Relaxed structures: Y8CP3S4

One point defect at a time was put into Y8CP3S4: S vacancy (site 1 of 2); Y vacancy (next to 3 P and 3 S); Y interstitial. The perfect cell has 32 atoms. Its lattice was held, and the atoms relaxed.

A neutral S vacancy (site 1 of 2) in Y8CP3S4 (R-3m), 32-atom cell, relaxed in r2SCAN:
{"group": "R-3m", "cell": {"a": 7.831, "c": 38.603}, "sites": [["C", "6c", 0, 0, 0.2507], ["P", "18h", 0.0008, 0.5004, 0.7497], ["S", "3b", 0, 0, 0.5], ["S", "9d", 0, 0.5, 0.5], ["S", "9e", 0, 0.5, 0], ["Y", "6c", 0, 0, 0.1233], ["Y", "6c", 0, 0, 0.3759], ["Y", "18h", 0.0156, 0.5078, 0.8781], ["Y", "18h", 0.0271, 0.5136, 0.3792]]}

A neutral S vacancy (site 1 of 2) in Y8CP3S4 (R-3m), 32-atom cell, relaxed in PBEsol:
{"group": "R-3m", "cell": {"a": 7.741, "c": 38.044}, "sites": [["C", "6c", 0, 0, 0.2492], ["P", "18h", 0.001, 0.5005, 0.2496], ["S", "3a", 0, 0, 0], ["S", "9d", 0, 0.5, 0.5], ["S", "9e", 0, 0.5, 0], ["Y", "6c", 0, 0, 0.1244], ["Y", "6c", 0, 0, 0.3762], ["Y", "18h", 0.0148, 0.5074, 0.3776], ["Y", "18h", 0.0284, 0.5142, 0.8792]]}

A neutral Y vacancy (next to 3 P and 3 S) in Y8CP3S4 (R-3m), 32-atom cell, relaxed in r2SCAN:
{"group": "R3m", "cell": {"a": 7.831, "c": 38.603}, "sites": [["C", "3a", 0, 0, 0.5], ["C", "3a", 0, 0, 0.9998], ["P", "9b", 0.0016, 0.5008, 0.9998], ["P", "9b", 0.1669, 0.3338, 0.8334], ["S", "3a", 0, 0, 0.2499], ["S", "3a", 0, 0, 0.7499], ["S", "9b", 0.005, 0.5025, 0.2504], ["S", "9b", 0.1672, 0.3343, 0.0832], ["Y", "3a", 0, 0, 0.1266], ["Y", "3a", 0, 0, 0.3735], ["Y", "3a", 0, 0, 0.626], ["Y", "9b", 0.0139, 0.5069, 0.1296], ["Y", "9b", 0.0207, 0.5103, 0.6271], ["Y", "9b", 0.1745, 0.3491, 0.2053], ["Y", "9b", 0.1764, 0.3527, 0.7045]]}

A neutral Y vacancy (next to 3 P and 3 S) in Y8CP3S4 (R-3m), 32-atom cell, relaxed in PBEsol:
{"group": "R3m", "cell": {"a": 7.741, "c": 38.044}, "sites": [["C", "3a", 0, 0, 0.4999], ["C", "3a", 0, 0, 0.9998], ["P", "9b", 0.0014, 0.5007, 0.9997], ["P", "9b", 0.003, 0.5015, 0.5005], ["S", "3a", 0, 0, 0.25], ["S", "3a", 0, 0, 0.7498], ["S", "9b", 0.0025, 0.5013, 0.2501], ["S", "9b", 0.1667, 0.3334, 0.0833], ["Y", "3a", 0, 0, 0.1268], ["Y", "3a", 0, 0, 0.374], ["Y", "3a", 0, 0, 0.6254], ["Y", "9b", 0.0145, 0.5072, 0.1292], ["Y", "9b", 0.02, 0.51, 0.6269], ["Y", "9b", 0.1745, 0.349, 0.2055], ["Y", "9b", 0.1762, 0.3524, 0.7048]]}

A neutral Y interstitial in Y8CP3S4 (R-3m), 32-atom cell, relaxed in r2SCAN:
33
Lattice="-7.8314 0 0 -3.9157 6.7822 0 3.9157 2.2607 -12.8676" pbc="T T T"
P -0.029 2.272 -12.788
P -5.898 5.672 -12.788
C -4.012 2.316 -12.649
Y -3.954 4.445 -11.299
Y -0.047 4.549 -11.32
Y -1.911 7.984 -11.299
Y -5.973 7.97 -11.242
S 1.907 3.42 -9.652
S -2.001 3.433 -9.634
S -3.949 6.801 -9.642
S -0.058 6.799 -9.634
Y -3.959 2.286 -8.003
Y -0.063 2.369 -8.01
Y -1.92 5.63 -7.957
Y -5.998 5.652 -8.01
C -0.096 4.577 -6.555
P 1.9 1.16 -6.466
P -3.97 4.557 -6.466
P -5.891 7.923 -6.503
Y -6.249 3.608 -5.322
Y -1.855 3.511 -5.065
Y -7.884 6.633 -5.065
Y -3.932 6.792 -4.867
S -3.185 1.839 -3.433
S -7.732 2.311 -3.197
S -5.867 5.541 -3.197
S -1.988 5.669 -3.208
Y -5.208 3.007 -2.674
Y -7.952 4.591 -1.491
Y -1.824 1.053 -1.315
Y -6.207 0.822 -1.177
Y -3.815 4.965 -1.177
P -5.898 3.405 -0.049

A neutral Y interstitial in Y8CP3S4 (R-3m), 32-atom cell, relaxed in PBEsol:
33
Lattice="-7.7415 0 0 -3.8707 6.7043 0 3.8707 2.2348 -12.6812" pbc="T T T"
P -0.042 2.244 -12.606
P -5.835 5.619 -12.606
C -3.96 2.286 -12.446
Y -3.914 4.41 -11.115
Y -0.049 4.498 -11.138
Y -5.907 7.88 -11.054
Y -1.905 7.889 -11.115
S -1.985 3.401 -9.496
S 1.881 3.383 -9.511
S -3.908 6.726 -9.501
S -0.067 6.723 -9.496
Y -3.919 2.263 -7.902
Y -0.07 2.344 -7.91
Y -5.936 5.593 -7.91
Y -1.913 5.574 -7.864
C -0.101 4.528 -6.474
P -1.961 1.132 -6.409
P 1.866 1.152 -6.371
P -3.935 4.512 -6.371
Y -6.189 3.573 -5.234
Y -1.832 3.49 -4.99
Y -7.81 6.546 -4.99
Y -3.898 6.72 -4.771
S -3.059 1.766 -3.412
S -1.974 5.609 -3.154
S -7.623 2.291 -3.144
S -5.796 5.456 -3.144
Y -5.072 2.928 -2.666
Y -7.845 4.529 -1.495
Y -1.794 1.036 -1.281
Y -6.152 0.826 -1.162
Y -3.791 4.915 -1.162
P -5.826 3.364 -0.053
